Relaxed structures: ZrN

One point defect at a time was put into strained ZrN: N vacancy; Zr vacancy; H interstitial. The perfect cell has 32 atoms. Its lattice was held, and the atoms relaxed.

A neutral N vacancy in ZrN (I4/mmm), under +3% of biaxial strain in the (001) plane, 32-atom cell, relaxed in PBE (VASP):
{"group": "I4/mmm", "cell": {"a": 9.468, "c": 9.082}, "sites": [["N", "2b", 0, 0, 0.5], ["N", "4c", 0, 0.5, 0], ["N", "8h", 0.2484, 0.2484, 0.5], ["N", "16n", 0, 0.2503, 0.2499], ["Zr", "4d", 0, 0.5, 0.25], ["Zr", "4e", 0, 0, 0.2523], ["Zr", "8f", 0.25, 0.25, 0.25], ["Zr", "8i", 0, 0.2592, 0], ["Zr", "8j", 0, 0.2493, 0.5]]}

A neutral Zr vacancy in ZrN (I4/mmm), under +3% of biaxial strain in the (001) plane, 32-atom cell, relaxed in PBE (VASP):
{"group": "I4/mmm", "cell": {"a": 9.468, "c": 9.082}, "sites": [["N", "4d", 0, 0.5, 0.25], ["N", "4e", 0, 0, 0.2463], ["N", "8f", 0.25, 0.25, 0.25], ["N", "8i", 0, 0.25, 0], ["N", "8j", 0, 0.2623, 0.5], ["Zr", "2a", 0, 0, 0], ["Zr", "4c", 0, 0.5, 0], ["Zr", "8h", 0.2479, 0.2479, 0.5], ["Zr", "16n", 0, 0.244, 0.2539]]}

A neutral H interstitial in ZrN (I4/mmm), under +3% of biaxial strain in the (001) plane, 32-atom cell, relaxed in PBE (VASP):
{"group": "I-42m", "cell": {"a": 9.468, "c": 9.082}, "sites": [["H", "2a", 0, 0, 0], ["N", "8i", 0.1246, 0.1246, 0.6264], ["N", "8i", 0.1357, 0.1357, 0.1313], ["N", "16j", 0.1238, 0.3726, 0.8757], ["Zr", "8i", 0.1237, 0.1237, 0.8773], ["Zr", "8i", 0.1247, 0.1247, 0.375], ["Zr", "16j", 0.1236, 0.3732, 0.6259]]}
